Relaxed structures: RaSrSTe

A uniaxial stress strained RaSrSTe along [0001]. Positive strain is tensile. Indices refer to the conventional cell of the ordered crystal (R3m). The atoms and the rest of the lattice relaxed, so that the only stress is the imposed one.

RaSrSTe (R3m), relaxed in MS-B86bl (VASP):
{"group": "R3m", "cell": {"a": 4.716, "c": 23.411}, "sites": [["Ra", "3a", 0, 0, 0.0001], ["S", "3a", 0, 0, 0.2528], ["Sr", "3a", 0, 0, 0.5148], ["Te", "3a", 0, 0, 0.7641]]}

RaSrSTe (R3m), +1% uniaxial strain along [0001], relaxed in r2SCAN (our DFT code):
{"group": "R3m", "cell": {"a": 4.672, "c": 23.49}, "sites": [["Ra", "3a", 0, 0, 0], ["S", "3a", 0, 0, 0.2519], ["Sr", "3a", 0, 0, 0.5148], ["Te", "3a", 0, 0, 0.765]]}

RaSrSTe (R3m), +1% uniaxial strain along [0001], relaxed in PBEsol (our DFT code):
{"group": "R3m", "cell": {"a": 4.599, "c": 23.166}, "sites": [["Ra", "3a", 0, 0, 0.9999], ["S", "3a", 0, 0, 0.2519], ["Sr", "3a", 0, 0, 0.5151], ["Te", "3a", 0, 0, 0.7649]]}

RaSrSTe (R3m), +1% uniaxial strain along [0001], relaxed in r2SCAN+rVV10 (our DFT code):
{"group": "R3m", "cell": {"a": 4.643, "c": 23.36}, "sites": [["Ra", "3a", 0, 0, 0], ["S", "3a", 0, 0, 0.7482], ["Sr", "3a", 0, 0, 0.485], ["Te", "3a", 0, 0, 0.235]]}

RaSrSTe (R3m), +1% uniaxial strain along [0001], relaxed in MS-B86bl (VASP):
{"group": "R3m", "cell": {"a": 4.702, "c": 23.646}, "sites": [["Ra", "3a", 0, 0, 0.9998], ["S", "3a", 0, 0, 0.7472], ["Sr", "3a", 0, 0, 0.4853], ["Te", "3a", 0, 0, 0.2359]]}

RaSrSTe (R3m), +2% uniaxial strain along [0001], relaxed in r2SCAN (our DFT code):
{"group": "R3m", "cell": {"a": 4.658, "c": 23.723}, "sites": [["Ra", "3a", 0, 0, 0.0001], ["S", "3a", 0, 0, 0.252], ["Sr", "3a", 0, 0, 0.5148], ["Te", "3a", 0, 0, 0.7649]]}

RaSrSTe (R3m), +2% uniaxial strain along [0001], relaxed in PBEsol (our DFT code):
{"group": "R3m", "cell": {"a": 4.585, "c": 23.395}, "sites": [["Ra", "3a", 0, 0, 0], ["S", "3a", 0, 0, 0.748], ["Sr", "3a", 0, 0, 0.485], ["Te", "3a", 0, 0, 0.2352]]}

RaSrSTe (R3m), +2% uniaxial strain along [0001], relaxed in r2SCAN+rVV10 (our DFT code):
{"group": "R3m", "cell": {"a": 4.628, "c": 23.591}, "sites": [["Ra", "3a", 0, 0, 0.0001], ["S", "3a", 0, 0, 0.2518], ["Sr", "3a", 0, 0, 0.5149], ["Te", "3a", 0, 0, 0.765]]}

RaSrSTe (R3m), +2% uniaxial strain along [0001], relaxed in MS-B86bl (VASP):
{"group": "R3m", "cell": {"a": 4.689, "c": 23.88}, "sites": [["Ra", "3a", 0, 0, 0.9997], ["S", "3a", 0, 0, 0.7471], ["Sr", "3a", 0, 0, 0.4853], ["Te", "3a", 0, 0, 0.236]]}

RaSrSTe (R3m), +3% uniaxial strain along [0001], relaxed in r2SCAN (our DFT code):
{"group": "R3m", "cell": {"a": 4.644, "c": 23.955}, "sites": [["Ra", "3a", 0, 0, 0.9998], ["S", "3a", 0, 0, 0.748], ["Sr", "3a", 0, 0, 0.4852], ["Te", "3a", 0, 0, 0.2352]]}

RaSrSTe (R3m), +3% uniaxial strain along [0001], relaxed in PBEsol (our DFT code):
{"group": "R3m", "cell": {"a": 4.57, "c": 23.625}, "sites": [["Ra", "3a", 0, 0, 0.9999], ["S", "3a", 0, 0, 0.748], ["Sr", "3a", 0, 0, 0.485], ["Te", "3a", 0, 0, 0.2353]]}

RaSrSTe (R3m), +3% uniaxial strain along [0001], relaxed in r2SCAN+rVV10 (our DFT code):
{"group": "R3m", "cell": {"a": 4.614, "c": 23.822}, "sites": [["Ra", "3a", 0, 0, 0.0002], ["S", "3a", 0, 0, 0.2518], ["Sr", "3a", 0, 0, 0.5149], ["Te", "3a", 0, 0, 0.7649]]}

RaSrSTe (R3m), +3% uniaxial strain along [0001], relaxed in MS-B86bl (VASP):
{"group": "R3m", "cell": {"a": 4.675, "c": 24.114}, "sites": [["Ra", "3a", 0, 0, 0.0003], ["S", "3a", 0, 0, 0.2529], ["Sr", "3a", 0, 0, 0.5147], ["Te", "3a", 0, 0, 0.7639]]}

RaSrSTe (R3m), +3% uniaxial strain along [0001], other dimensions held, relaxed in r2SCAN (our DFT code):
{"group": "R3m", "cell": {"a": 4.687, "c": 23.955}, "sites": [["Ra", "3a", 0, 0, 0.9998], ["S", "3a", 0, 0, 0.7478], ["Sr", "3a", 0, 0, 0.4854], ["Te", "3a", 0, 0, 0.2352]]}

RaSrSTe (R3m), +3% uniaxial strain along [0001], other dimensions held, relaxed in PBEsol (our DFT code):
{"group": "R3m", "cell": {"a": 4.614, "c": 23.625}, "sites": [["Ra", "3a", 0, 0, 0], ["S", "3a", 0, 0, 0.2522], ["Sr", "3a", 0, 0, 0.5149], ["Te", "3a", 0, 0, 0.7647]]}

RaSrSTe (R3m), +3% uniaxial strain along [0001], other dimensions held, relaxed in r2SCAN+rVV10 (our DFT code):
{"group": "R3m", "cell": {"a": 4.659, "c": 23.822}, "sites": [["Ra", "3a", 0, 0, 0.0001], ["S", "3a", 0, 0, 0.252], ["Sr", "3a", 0, 0, 0.5148], ["Te", "3a", 0, 0, 0.7649]]}

RaSrSTe (R3m), +3% uniaxial strain along [0001], other dimensions held, relaxed in MS-B86bl (VASP):
{"group": "R3m", "cell": {"a": 4.716, "c": 24.114}, "sites": [["Ra", "3a", 0, 0, 0.9997], ["S", "3a", 0, 0, 0.7469], ["Sr", "3a", 0, 0, 0.4855], ["Te", "3a", 0, 0, 0.2361]]}
